Relaxed structures: BeGeAs2

Films of BeGeAs2 with (11-20) faces were cut to different thicknesses. Each has the bulk's composition, and bare surfaces. Indices refer to the conventional cell of the ordered crystal (R3m). The in-plane lattice was held at the bulk's, and all atoms relaxed.

BeGeAs2 (R3m), relaxed in LDA (GPAW):
{"group": "R3m", "cell": {"a": 3.792, "c": 18.48}, "sites": [["As", "3a", 0, 0, 0.364], ["As", "3a", 0, 0, 0.8853], ["Be", "3a", 0, 0, 0.0081], ["Ge", "3a", 0, 0, 0.4926]]}

The (11-20) surface of BeGeAs2 (R3m), 3.8 Å film, relaxed in LDA (GPAW):
8
Lattice="6.5374 0.0001 0 -2.1995 6.1886 0 0 0 14.8973" pbc="T T F"
As 5.39 1.011 6.255
As 0.793 3.881 6.364
Ge 1.332 6.095 7.12
Be -1.023 2.938 7.289
Be -2.123 6.032 7.608
Ge 2.431 3.001 7.777
As 1.893 0.786 8.534
As 4.29 4.105 8.642

The (11-20) surface of BeGeAs2 (R3m), 5.7 Å film, relaxed in LDA (GPAW):
12
Lattice="6.5374 0.0001 0 -2.1995 6.1886 0 0 0 16.7945" pbc="T T F"
As 5.556 0.893 6.303
As 1.015 3.77 6.277
Ge 1.336 6.064 6.893
Be -0.964 2.988 6.984
Be 6.102 0.089 8.397
As 1.794 0.768 8.397
Ge 2.084 3.222 8.397
As 4.347 4.077 8.397
Be -0.964 2.988 9.81
Ge 1.336 6.064 9.901
As 5.556 0.893 10.491
As 1.015 3.77 10.517

The (11-20) surface of BeGeAs2 (R3m), 7.6 Å film, relaxed in LDA (GPAW):
16
Lattice="6.5374 0.0001 0 -2.1995 6.1886 0 0 0 18.6918" pbc="T T F"
As 5.593 0.874 6.263
As 0.992 3.774 6.299
Ge 1.384 6.081 6.841
Be -0.975 2.95 7.015
Be 6.269 0.032 8.328
Ge 2.163 3.176 8.328
As 1.905 0.745 8.369
As 4.39 4.028 8.465
As 5.49 0.934 10.227
As 0.805 3.839 10.323
Ge 3.263 0.082 10.364
Be 5.169 3.126 10.364
Be -2.075 6.044 11.676
Ge 2.483 2.987 11.851
As 2.092 0.68 12.393
As 4.493 3.969 12.428
